V4MoRh5 (P4/mmm)

The starting structure is a calculated one from the Alexandria database (agm003649064).

How was it computed?
r2SCAN: meta-GGA DFT (our DFT code), gave the structure
PBEsol: plane-wave DFT (our DFT code), relaxed for itself
PET-OMat-S: machine-learned potential, relaxed for itself
HSE06: hybrid DFT (our DFT code), relaxed for itself

Computing times, on virtual CPUs of a shared AMD EPYC server
Method | k-points | One run
r2SCAN (our DFT code) | 12×12×2 | 66 s on 1 CPU
r2SCAN (VASP) | 12×12×2 | not given
PBEsol (our DFT code) | 12×12×2 | 39 s on 1 CPU
r2SCAN-L (VASP) | 12×12×2 | not given
rSCAN (Quantum ESPRESSO) | 12×12×2 | not given
HSE06 (our DFT code) | 11×11×2 | 95 s on 6 CPUs
PET-OMat-S | n/a | under 1 s on 1 CPU
One run is the wall time to compute the 10-atom cell from scratch, at fixed geometry with those k-points, plus any analysis of its bands, orbitals and charges, which differs between methods.

HSE06 tends to make a metal's bands too wide and its moments too large, so a GGA is often nearer to measurement. The density of states is a broadened average over interpolated bands, and can be 20% or more from the value at the Fermi level itself. The k-mesh alone can make changes of about 3% in the density of states, so its trend here is hardly resolved.

Where are the atoms?
data_V4MoRh5
_symmetry_space_group_name_H-M 'P4/mmm'
_symmetry_Int_Tables_number 123
_cell_length_a 2.715
_cell_length_b 2.715
_cell_length_c 18.466
_cell_angle_alpha 90
_cell_angle_beta 90
_cell_angle_gamma 90
loop_
_atom_site_label
_atom_site_fract_x
_atom_site_fract_y
_atom_site_fract_z
V1 0 0 0.2045
V2 0 0 0.4016
Mo1 0 0 0
Rh1 0.5 0.5 0.5
Rh2 0.5 0.5 0.1063
Rh3 0.5 0.5 0.3032

What does the calculation predict?
Method | Formation energy (eV/atom) | Bulk modulus (GPa) | Density of states within 0.4 eV of E_F (states/eV per atom) | Shear modulus (GPa)
r2SCAN | −0.360 | n/a | 0.96 | n/a
PBEsol | −0.342 | 266 | 1.00 | 121
PET-OMat-S | −0.328 | 221 | n/a | 100
HSE06 | −0.423 | 275 | 0.75 | 107

What is known of its stability?
At 0 K, PBEsol finds no imaginary vibration at the zone centre.